Relaxed structures: CrZrCN

The amount of Hf in CrZrCN was varied, by putting it in place of one Zr atom in cells of 28 and 16 atoms. In each cell the atoms and the lattice relaxed.

CrZrCN (R3m), spin-polarized, not the ground state, relaxed in r2SCAN:
{"group": "R3m", "cell": {"a": 3.19, "c": 14.849}, "sites": [["C", "3a", 0, 0, 0.9921], ["Cr", "3a", 0, 0, 0.2539], ["N", "3a", 0, 0, 0.5031], ["Zr", "3a", 0, 0, 0.7508]]}

Hf substituting for Zr in CrZrCN (R3m), 14.3% Hf, spin-polarized, not the ground state, relaxed in r2SCAN:
{"group": "R3", "cell": {"a": 8.427, "c": 14.849}, "sites": [["C", "3a", 0, 0, 0.2782], ["C", "9b", 0.0473, 0.8107, 0.9448], ["C", "9b", 0.1428, 0.4284, 0.2779], ["Cr", "3a", 0, 0, 0.5396], ["Cr", "9b", 0.0472, 0.8094, 0.2063], ["Cr", "9b", 0.1429, 0.4286, 0.5398], ["Hf", "3a", 0, 0, 0.0365], ["N", "3a", 0, 0, 0.7888], ["N", "9b", 0.0478, 0.8096, 0.4556], ["N", "9b", 0.1451, 0.4315, 0.7883], ["Zr", "9b", 0.0476, 0.8094, 0.7031], ["Zr", "9b", 0.1428, 0.4283, 0.0365]]}

Hf substituting for Zr in CrZrCN (R3m), 14.3% Hf, spin-polarized, not the ground state, relaxed in PBEsol:
{"group": "R3", "cell": {"a": 8.301, "c": 14.595}, "sites": [["C", "3a", 0, 0, 0.5612], ["C", "9b", 0.0472, 0.811, 0.2281], ["C", "9b", 0.1428, 0.4284, 0.5609], ["Cr", "3a", 0, 0, 0.825], ["Cr", "9b", 0.0472, 0.809, 0.4917], ["Cr", "9b", 0.1433, 0.4288, 0.8251], ["Hf", "3a", 0, 0, 0.3225], ["N", "3a", 0, 0, 0.0773], ["N", "9b", 0.0479, 0.8096, 0.7441], ["N", "9b", 0.1449, 0.4312, 0.0767], ["Zr", "9b", 0.0477, 0.8095, 0.9891], ["Zr", "9b", 0.1428, 0.4283, 0.3223]]}

Hf substituting for Zr in CrZrCN (R3m), 25% Hf, spin-polarized, not the ground state, relaxed in r2SCAN:
{"group": "R3m", "cell": {"a": 6.367, "c": 14.843}, "sites": [["C", "3a", 0, 0, 0.9923], ["C", "9b", 0.1675, 0.3351, 0.3259], ["Cr", "3a", 0, 0, 0.2542], ["Cr", "9b", 0.0002, 0.5001, 0.2541], ["Hf", "3a", 0, 0, 0.7509], ["N", "3a", 0, 0, 0.5032], ["N", "9b", 0.0032, 0.5016, 0.5025], ["Zr", "9b", 0.1667, 0.3334, 0.0841]]}

Hf substituting for Zr in CrZrCN (R3m), 25% Hf, spin-polarized, not the ground state, relaxed in PBEsol:
{"group": "R3m", "cell": {"a": 6.272, "c": 14.586}, "sites": [["C", "3a", 0, 0, 0.4896], ["C", "9b", 0.1675, 0.3351, 0.8233], ["Cr", "3a", 0, 0, 0.7538], ["Cr", "9b", 0.1667, 0.3334, 0.0869], ["Hf", "3a", 0, 0, 0.2509], ["N", "3a", 0, 0, 0.006], ["N", "9b", 0.0031, 0.5015, 0.0053], ["Zr", "9b", 0.1667, 0.3334, 0.5843]]}
